Tetragonal Pb2Sn2SeSTe2 from first principles

This crystal was built from PbSnSeTe (P4/mmm) by making a 1 + 1 superlattice of Se and S (001) planes (on the ordered crystal's own axes).

Method
VASP relaxed the cell in LDA, with PBE PAW potentials (S, Se, Sn_d, Te, Pb_d), a 450 eV cutoff, Gaussian smearing of 0.02 eV. A copy was also relaxed with the machine-learned potential PET-MAD-S 1.6.

Computing times, on virtual CPUs of a shared server
Method | k-points | One run
LDA (VASP) | 6×6×2 | 1.9 min on 1 CPU
mBJ (VASP) | 6×6×2 | 14 min on 1 CPU
PET-MAD-S 1.6 | n/a | under 1 s on 1 CPU
One run is the wall time to compute the 8-atom cell from scratch, at fixed geometry with those k-points, plus any analysis of its bands, orbitals and charges, which differs between methods.

A machine-learned potential finds that this structure, once disturbed, distorts and gains at least 43 meV per atom. The formation energy's elemental references include the S8 molecule.

Properties
Property | LDA | PET-MAD-S 1.6
Formation energy (eV/atom) | −0.343 | −0.404
Volume per atom (Å³) | 28.76 | 30.82
Bulk modulus (GPa) | n/a | 45

It has no band gap in LDA.

Stability
At 0 K, PET-MAD-S 1.6 finds it unstable, with imaginary vibration at the zone centre (down to 141i cm⁻¹).

Structure
The crystal is tetragonal (P4/mmm). Its primitive cell in extended XYZ format, in Å:
8
Lattice="4.3375 0 0 0 4.3375 0 0 0 12.2286" pbc="T T T"
S 0 0 3.057
Se 0 0 9.171
Sn 2.169 2.169 3.057
Sn 2.169 2.169 9.171
Te 2.169 2.169 12.228
Te 2.169 2.169 6.115
Pb 0 0 0.087
Pb 0 0 6.028